Crystal record: BiSbSeSTe (P2/m)

BiSbSeSTe was derived from BiSbSe2Te (P2/m; itself made from Sb2Se2Te by substitution) by replacing 50% of the Se by S in an ordered pattern.

VASP relaxed the cell in PBE+D3(BJ), with PBE PAW potentials (S, Se, Sb, Te, Bi_d), a 450 eV cutoff, Gaussian smearing of 0.02 eV. That geometry also served for the hybrid HSE06@PBE (GPAW). A copy was also relaxed with the machine-learned potential PET-MAD-S 1.6+D3(BJ).

Computing times, on virtual CPUs of a shared server
Method | k-points | One run
PBE+D3(BJ) (VASP) | 4×6×3 | not given
HSE06@PBE (GPAW) | 2×4×2 | 2.4 min on 4 CPUs
PET-MAD-S 1.6+D3(BJ) | n/a | under 1 s on 1 CPU
One run is the wall time to compute the 10-atom cell from scratch, at fixed geometry with those k-points, plus any analysis of its bands, orbitals and charges, which differs between methods.

Spin-orbit coupling is left out of the properties listed below, though the crystal holds Bi and Te. The formation energy's elemental references include the S8 molecule.

Monoclinic, P2/m (No. 10), with a = 7.140 Å, b = 4.126 Å, c = 9.836 Å, β = 103.4°
Se 2m (0.202, 0, 0.624)
S 2n (0.271, 1/2, 0.363)
Sb 2n (0.092, 1/2, 0.782)
Te 1a (0, 0, 0), 1e (1/2, 1/2, 0)
Bi 2m (0.401, 0, 0.221)

Band gap (eV): PBE+D3(BJ) gives 0.59, HSE06@PBE gives 1.02
Formation energy (eV/atom): PBE+D3(BJ) gives −0.263, PET-MAD-S 1.6+D3(BJ) gives −0.285
Volume per atom (Å³): PBE+D3(BJ) gives 28.19, PET-MAD-S 1.6+D3(BJ) gives 28.85
Bulk modulus (GPa): PET-MAD-S 1.6+D3(BJ) gives 34

In PBE+D3(BJ) the gap is direct; the valence edge is mainly Se p and S p; the conduction edge is mainly Bi p, Sb p and Te s. mBJ in the program VASP has no result, as it failed a test of convergence.

At 0 K, PET-MAD-S 1.6+D3(BJ) finds no imaginary vibration in a supercell of 80 atoms.